Relaxed structures: Ru2Rh3Co5

The amount of Fe in Ru2Rh3Co5 was varied, by putting it in place of one Co atom (site 5 of 5) in cells of 40 and 10 atoms. In each cell the atoms and the lattice relaxed.

Ru2Rh3Co5 (P3m1), spin-polarized, relaxed in LDA (VASP):
{"group": "P3m1", "cell": {"a": 2.596, "c": 20.144}, "sites": [["Co", "1a", 0, 0, 0.5482], ["Co", "1a", 0, 0, 0.951], ["Co", "1c", "2/3", "1/3", 0.2536], ["Co", "1c", "2/3", "1/3", 0.4553], ["Co", "1c", "2/3", "1/3", 0.6406], ["Rh", "1a", 0, 0, 0.3543], ["Rh", "1a", 0, 0, 0.7411], ["Rh", "1c", "2/3", "1/3", 0.8509], ["Ru", "1a", 0, 0, 0.155], ["Ru", "1c", "2/3", "1/3", 0.05]]}

Fe substituting for Co (site 5 of 5) in Ru2Rh3Co5 (P3m1), 5% Fe, spin-polarized, relaxed in r2SCAN (our DFT code):
{"group": "P3m1", "cell": {"a": 5.275, "c": 20.726}, "sites": [["Co", "1a", 0, 0, 0.5477], ["Co", "1b", "1/3", "2/3", 0.2535], ["Co", "1b", "1/3", "2/3", 0.4553], ["Co", "1b", "1/3", "2/3", 0.6411], ["Co", "3d", 0.0007, 0.5003, 0.5475], ["Co", "3d", 0.0017, 0.5008, 0.9506], ["Co", "3d", 0.3334, 0.1667, 0.6405], ["Co", "3d", 0.3334, 0.1667, 0.4556], ["Co", "3d", 0.3334, 0.1667, 0.2538], ["Fe", "1a", 0, 0, 0.9504], ["Rh", "1a", 0, 0, 0.354], ["Rh", "1a", 0, 0, 0.7405], ["Rh", "1b", "1/3", "2/3", 0.8524], ["Rh", "3d", 0.0005, 0.5002, 0.7399], ["Rh", "3d", 0.3346, 0.1673, 0.8505], ["Rh", "3d", 0.5, 0.0001, 0.3544], ["Ru", "1a", 0, 0, 0.1536], ["Ru", "1b", "1/3", "2/3", 0.0509], ["Ru", "3d", 0.0005, 0.5003, 0.1544], ["Ru", "3d", 0.3349, 0.1675, 0.0529]]}

Fe substituting for Co (site 5 of 5) in Ru2Rh3Co5 (P3m1), 5% Fe, spin-polarized, relaxed in PBEsol (our DFT code):
{"group": "P3m1", "cell": {"a": 5.238, "c": 20.442}, "sites": [["Co", "1a", 0, 0, 0.5483], ["Co", "1b", "1/3", "2/3", 0.253], ["Co", "1b", "1/3", "2/3", 0.455], ["Co", "1b", "1/3", "2/3", 0.6414], ["Co", "3d", 0.0019, 0.5009, 0.9512], ["Co", "3d", 0.3329, 0.1664, 0.6415], ["Co", "3d", 0.3329, 0.1665, 0.253], ["Co", "3d", 0.3331, 0.1666, 0.455], ["Co", "3d", 0.5, 0.0001, 0.5484], ["Fe", "1a", 0, 0, 0.9509], ["Rh", "1a", 0, 0, 0.3535], ["Rh", "1a", 0, 0, 0.7421], ["Rh", "1b", "1/3", "2/3", 0.8512], ["Rh", "3d", 0.0001, 0.5, 0.3537], ["Rh", "3d", 0.0002, 0.5001, 0.7419], ["Rh", "3d", 0.3341, 0.167, 0.8514], ["Ru", "1a", 0, 0, 0.1538], ["Ru", "1b", "1/3", "2/3", 0.0498], ["Ru", "3d", 0.0005, 0.5003, 0.1542], ["Ru", "3d", 0.3339, 0.167, 0.0501]]}

Fe substituting for Co (site 5 of 5) in Ru2Rh3Co5 (P3m1), 20% Fe, spin-polarized, relaxed in r2SCAN (our DFT code):
10
Lattice="2.6429 0 0 -1.3214 2.2888 0 0 0 20.7957" pbc="T T T"
Ru 1.321 0.763 1.137
Ru 0 0 3.24
Co 1.321 0.763 5.301
Rh 0 0 7.379
Co 1.321 0.763 9.47
Co 0 0 11.377
Co 1.321 0.763 13.302
Rh 0 0 15.358
Rh 1.321 0.763 17.652
Fe 0 0 19.763

Fe substituting for Co (site 5 of 5) in Ru2Rh3Co5 (P3m1), 20% Fe, spin-polarized, relaxed in PBEsol (our DFT code) (doubtful):
10
Lattice="2.6147 0 0 -1.3074 2.2644 0 0 0 20.4261" pbc="T T T"
Ru 1.307 0.755 0.98
Ru 0 0 3.135
Co 1.307 0.755 5.162
Rh 0 0 7.222
Co 1.307 0.755 9.295
Co 0 0 11.208
Co 1.307 0.755 13.115
Rh 0 0 15.166
Rh 1.307 0.755 17.419
Fe 0 0 19.427

Fe substituting for Co (site 5 of 5) in Ru2Rh3Co5 (P3m1), 20% Fe, spin-polarized, relaxed in LDA (VASP):
10
Lattice="2.5925 0 0 -1.2962 2.2452 0 0 0 20.1528" pbc="T T T"
Ru 1.296 0.748 0.973
Ru 0 0 3.12
Co 1.296 0.748 5.11
Rh 0 0 7.14
Co 1.296 0.748 9.177
Co 0 0 11.049
Co 1.296 0.748 12.915
Rh 0 0 14.942
Rh 1.296 0.748 17.173
Fe 0 0 19.165

Fe substituting for Co (site 5 of 5) in Ru2Rh3Co5 (P3m1), 20% Fe, spin-polarized, relaxed in HSE06 (our DFT code):
10
Lattice="2.7053 0 0 -1.3526 2.3428 0 0 0 20.7662" pbc="T T T"
Ru 1.353 0.781 1.08
Ru 0 0 3.105
Co 1.353 0.781 5.239
Rh 0 0 7.334
Co 1.353 0.781 9.447
Co 0 0 11.369
Co 1.353 0.781 13.34
Rh 0 0 15.484
Rh 1.353 0.781 17.719
Fe 0 0 19.714
